Relaxed structures: CsRbH2Se2

In CsRbH2Se2, every Se atom was replaced by S or Te. Each began in the structure of CsRbH2Se2, and the atoms and the lattice relaxed within its symmetry.

CsRbH2Se2 (Pm), relaxed in PBEsol:
{"group": "Pm", "cell": {"a": 4.723, "b": 5.47, "c": 7.238, "beta": 102.29}, "sites": [["Cs", "1a", 0.0061, 0, 0.9998], ["H", "1a", 0.7168, 0, 0.3562], ["H", "1b", 0.7908, 0.5, 0.1499], ["Rb", "1b", 0.4865, 0.5, 0.5131], ["Se", "1a", 0.989, 0, 0.503], ["Se", "1b", 0.5032, 0.5, 0.0186]]}

CsRbH2Se2 (Pm), relaxed in r2SCAN+SOC:
{"group": "Pm", "cell": {"a": 4.817, "b": 5.552, "c": 7.354, "beta": 102.01}, "sites": [["Cs", "1a", 0.0076, 0, 0.0014], ["H", "1a", 0.7253, 0, 0.3618], ["H", "1b", 0.7814, 0.5, 0.1441], ["Rb", "1b", 0.4864, 0.5, 0.5122], ["Se", "1a", 0.9885, 0, 0.5048], ["Se", "1b", 0.5033, 0.5, 0.016]]}

CsRbH2S2 (Pm), relaxed in PBEsol:
{"group": "Pm", "cell": {"a": 4.717, "b": 5.143, "c": 6.998, "beta": 102.07}, "sites": [["Cs", "1a", 0.0244, 0, 0.992], ["H", "1a", 0.7347, 0, 0.3426], ["H", "1b", 0.7744, 0.5, 0.1651], ["Rb", "1b", 0.4688, 0.5, 0.518], ["S", "1a", 0.9666, 0, 0.4949], ["S", "1b", 0.5236, 0.5, 0.028]]}

CsRbH2S2 (Pm), relaxed in r2SCAN+SOC:
{"group": "Pm", "cell": {"a": 4.743, "b": 5.281, "c": 7.107, "beta": 101.64}, "sites": [["Cs", "1a", 0.0222, 0, 0.9944], ["H", "1a", 0.7378, 0, 0.3541], ["H", "1b", 0.7703, 0.5, 0.1526], ["Rb", "1b", 0.4719, 0.5, 0.5171], ["S", "1a", 0.971, 0, 0.4974], ["S", "1b", 0.5192, 0.5, 0.0249]]}

CsRbH2Te2 (Pm), relaxed in PBEsol:
{"group": "Pm", "cell": {"a": 4.931, "b": 5.84, "c": 7.641, "beta": 104.44}, "sites": [["Cs", "1a", 0.9883, 0, 0.0117], ["H", "1a", 0.7048, 0, 0.3568], ["H", "1b", 0.8033, 0.5, 0.1468], ["Rb", "1b", 0.5034, 0.5, 0.5059], ["Te", "1a", 0.0088, 0, 0.5163], ["Te", "1b", 0.4838, 0.5, 0.0031]]}

CsRbH2Te2 (Pm), relaxed in r2SCAN+SOC:
{"group": "Pm", "cell": {"a": 5.083, "b": 5.899, "c": 7.785, "beta": 103.24}, "sites": [["Cs", "1a", 0.9909, 0, 0.0126], ["H", "1a", 0.7175, 0, 0.3624], ["H", "1b", 0.7888, 0.5, 0.142], ["Rb", "1b", 0.5027, 0.5, 0.5048], ["Te", "1a", 0.0063, 0, 0.5167], ["Te", "1b", 0.4861, 0.5, 0.002]]}

CsRbH2Te2 (Pm), held on the lattice of CsRbH2Se2, relaxed in r2SCAN:
{"group": "Pm", "cell": {"a": 4.815, "b": 5.554, "c": 7.354, "beta": 102.02}, "sites": [["Cs", "1a", 0.9907, 0, 0.0125], ["H", "1a", 0.7036, 0, 0.3598], ["H", "1b", 0.8009, 0.5, 0.1464], ["Rb", "1b", 0.504, 0.5, 0.5037], ["Te", "1a", 0.0077, 0, 0.5172], ["Te", "1b", 0.4855, 0.5, 0.0007]]}

CsRbH2Te2 (Pm), held on the lattice of CsRbH2Se2, relaxed in PBEsol:
{"group": "Pm", "cell": {"a": 4.723, "b": 5.471, "c": 7.238, "beta": 102.29}, "sites": [["Cs", "1a", 0.9809, 0, 0.0065], ["H", "1a", 0.6964, 0, 0.3553], ["H", "1b", 0.81, 0.5, 0.1503], ["Rb", "1b", 0.5111, 0.5, 0.5089], ["Te", "1a", 0.0143, 0, 0.5131], ["Te", "1b", 0.4797, 0.5, 0.0064]]}

CsRbH2Te2 (Pm), held on the lattice of CsRbH2Se2, relaxed in r2SCAN+SOC:
{"group": "Pm", "cell": {"a": 4.816, "b": 5.553, "c": 7.353, "beta": 102.01}, "sites": [["Cs", "1a", 0.992, 0, 0.0135], ["H", "1a", 0.7026, 0, 0.3598], ["H", "1b", 0.8018, 0.5, 0.1464], ["Rb", "1b", 0.5029, 0.5, 0.503], ["Te", "1a", 0.0067, 0, 0.5178], ["Te", "1b", 0.4864, 0.5, 0.0001]]}
